Relaxed structures: LiInTe2

One point defect at a time was put into LiInTe2: Te vacancy (next to 2 In and 4 Li); Te vacancy (next to 4 In and 2 Li). The perfect cell has 32 atoms. Its lattice was held, and the atoms relaxed.

A neutral Te vacancy (next to 2 In and 4 Li) in LiInTe2 (P4/mmm), 32-atom cell, relaxed in PBEsol:
{"group": "I4/mmm", "cell": {"a": 11.949, "c": 11.761}, "sites": [["In", "4d", 0, 0.5, 0.25], ["In", "4e", 0, 0, 0.2619], ["In", "8f", 0.25, 0.25, 0.25], ["Li", "8i", 0, 0.2688, 0], ["Li", "8j", 0, 0.2497, 0.5], ["Te", "2b", 0, 0, 0.5], ["Te", "4c", 0, 0.5, 0], ["Te", "8h", 0.2421, 0.2421, 0], ["Te", "16n", 0, 0.2453, 0.2413]]}

A neutral Te vacancy (next to 4 In and 2 Li) in LiInTe2 (P4/mmm), 32-atom cell, relaxed in PBEsol:
{"group": "I4/mmm", "cell": {"a": 11.949, "c": 11.761}, "sites": [["In", "8i", 0, 0.2578, 0], ["In", "8j", 0, 0.2489, 0.5], ["Li", "4d", 0, 0.5, 0.25], ["Li", "4e", 0, 0, 0.2616], ["Li", "8f", 0.25, 0.25, 0.25], ["Te", "2b", 0, 0, 0.5], ["Te", "4c", 0, 0.5, 0], ["Te", "8h", 0.2497, 0.2497, 0.5], ["Te", "16n", 0, 0.2439, 0.2437]]}
